Relaxed structures: Mg12In3Bi

One point defect at a time was put into Mg12In3Bi: Mg vacancy (site 1 of 5); Bi-on-Mg antisite (site 5 of 5); C interstitial. The perfect cell has 32 atoms. Its lattice was held, and the atoms relaxed.

A neutral Mg vacancy (site 1 of 5) in Mg12In3Bi (P4/mmm), 32-atom cell, relaxed in r2SCAN:
{"group": "I4/mmm", "cell": {"a": 6.333, "c": 36.142}, "sites": [["Bi", "4d", 0, 0.5, 0.25], ["In", "4c", 0, 0.5, 0], ["In", "8g", 0, 0.5, 0.1222], ["Mg", "2b", 0, 0, 0.5], ["Mg", "4e", 0, 0, 0.1215], ["Mg", "4e", 0, 0, 0.2499], ["Mg", "4e", 0, 0, 0.3791], ["Mg", "16m", 0.2468, 0.2468, 0.0596], ["Mg", "16m", 0.2495, 0.2495, 0.3171]]}

A neutral Mg vacancy (site 1 of 5) in Mg12In3Bi (P4/mmm), 32-atom cell, relaxed in PBEsol:
{"group": "I4/mmm", "cell": {"a": 6.32, "c": 36.041}, "sites": [["Bi", "4d", 0, 0.5, 0.25], ["In", "4c", 0, 0.5, 0], ["In", "8g", 0, 0.5, 0.122], ["Mg", "2b", 0, 0, 0.5], ["Mg", "4e", 0, 0, 0.1216], ["Mg", "4e", 0, 0, 0.2498], ["Mg", "4e", 0, 0, 0.3791], ["Mg", "16m", 0.2462, 0.2462, 0.0594], ["Mg", "16m", 0.2494, 0.2494, 0.3168]]}

A neutral Bi-on-Mg antisite (site 5 of 5) in Mg12In3Bi (P4/mmm), 32-atom cell, relaxed in r2SCAN:
32
Lattice="-4.4783 4.4783 0 -4.4783 -4.4783 0 4.4783 0 18.0708" pbc="T T T"
Mg -4.478 2.239 2.081
Mg -4.478 -2.239 2.206
Mg -6.717 0 2.167
Mg -2.239 0 2.167
In -2.146 -2.239 4.365
Mg -4.478 0.03 4.369
Mg 0 -0.03 4.369
In -2.332 2.239 4.365
Bi -4.478 -2.239 6.526
Mg -6.717 0 6.643
Mg -2.239 0 6.643
Mg -4.478 2.239 6.655
Mg -4.478 -0.1 9.086
Mg 0 0.1 9.086
Bi -2.106 -2.239 9.186
Bi -2.372 2.239 9.186
Mg 0 -2.239 11.49
Mg -2.239 0 11.499
Mg 2.239 0 11.499
Mg 0 2.239 11.49
In -2.237 -2.239 13.652
Mg -4.478 0.001 13.669
Mg 0 -0.001 13.669
In -2.241 2.239 13.652
Mg 0 -2.239 15.839
Mg -2.239 0 15.847
Mg 2.239 0 15.847
Mg 0 2.239 15.859
Mg 0 -4.451 18.036
In -2.234 -2.239 18.046
Mg 0 -0.027 18.036
In -2.244 2.239 18.046

A neutral Bi-on-Mg antisite (site 5 of 5) in Mg12In3Bi (P4/mmm), 32-atom cell, relaxed in PBEsol:
32
Lattice="-4.4688 4.4688 0 -4.4688 -4.4688 0 4.4688 0 18.0205" pbc="T T T"
Mg -4.469 2.234 2.089
Mg -4.469 -2.234 2.201
Mg -6.703 0 2.162
Mg -2.234 0 2.162
In -2.152 -2.234 4.358
Mg -4.469 0.024 4.36
Mg 0 -0.024 4.36
In -2.317 2.234 4.358
Bi -4.469 -2.234 6.55
Mg -6.703 0 6.632
Mg -2.234 0 6.632
Mg -4.469 2.234 6.635
Bi -2.101 -2.234 9.136
Mg -4.469 -0.099 9.067
Mg 0 0.099 9.067
Bi -2.368 2.234 9.136
Mg 0 2.234 11.447
Mg 0 -2.234 11.456
Mg -2.234 0 11.456
Mg 2.234 0 11.456
In -2.233 -2.234 13.612
Mg -4.469 -0.002 13.627
Mg 0 0.002 13.627
In -2.236 2.234 13.612
Mg 0 -2.234 15.792
Mg -2.234 0 15.803
Mg 2.234 0 15.803
Mg 0 2.234 15.814
Mg 0 -4.444 17.985
In -2.228 -2.234 17.994
In 2.228 -2.234 17.994
Mg 0 -0.025 17.985

A neutral C interstitial in Mg12In3Bi (P4/mmm), 32-atom cell, relaxed in r2SCAN:
{"group": "I4mm", "cell": {"a": 6.333, "c": 36.142}, "sites": [["Bi", "4b", 0, 0.5, 0.2607], ["C", "2a", 0, 0, 0.6934], ["In", "4b", 0, 0.5, 0.0076], ["In", "4b", 0, 0.5, 0.1284], ["In", "4b", 0, 0.5, 0.3846], ["Mg", "2a", 0, 0, 0.0078], ["Mg", "2a", 0, 0, 0.1315], ["Mg", "2a", 0, 0, 0.2566], ["Mg", "2a", 0, 0, 0.3845], ["Mg", "2a", 0, 0, 0.5074], ["Mg", "2a", 0, 0, 0.6322], ["Mg", "2a", 0, 0, 0.7539], ["Mg", "2a", 0, 0, 0.8841], ["Mg", "8c", 0.244, 0.244, 0.6914], ["Mg", "8c", 0.2483, 0.2483, 0.5692], ["Mg", "8c", 0.2493, 0.2493, 0.8235], ["Mg", "8c", 0.2496, 0.2496, 0.9458]]}

A neutral C interstitial in Mg12In3Bi (P4/mmm), 32-atom cell, relaxed in PBEsol:
{"group": "I4mm", "cell": {"a": 6.32, "c": 36.041}, "sites": [["Bi", "4b", 0, 0.5, 0.2605], ["C", "2a", 0, 0, 0.6932], ["In", "4b", 0, 0.5, 0.0076], ["In", "4b", 0, 0.5, 0.1284], ["In", "4b", 0, 0.5, 0.3847], ["Mg", "2a", 0, 0, 0.0076], ["Mg", "2a", 0, 0, 0.1314], ["Mg", "2a", 0, 0, 0.2567], ["Mg", "2a", 0, 0, 0.3846], ["Mg", "2a", 0, 0, 0.5074], ["Mg", "2a", 0, 0, 0.6319], ["Mg", "2a", 0, 0, 0.7541], ["Mg", "2a", 0, 0, 0.8841], ["Mg", "8c", 0.2449, 0.2449, 0.6917], ["Mg", "8c", 0.2486, 0.2486, 0.5691], ["Mg", "8c", 0.2492, 0.2492, 0.8235], ["Mg", "8c", 0.2496, 0.2496, 0.9459]]}
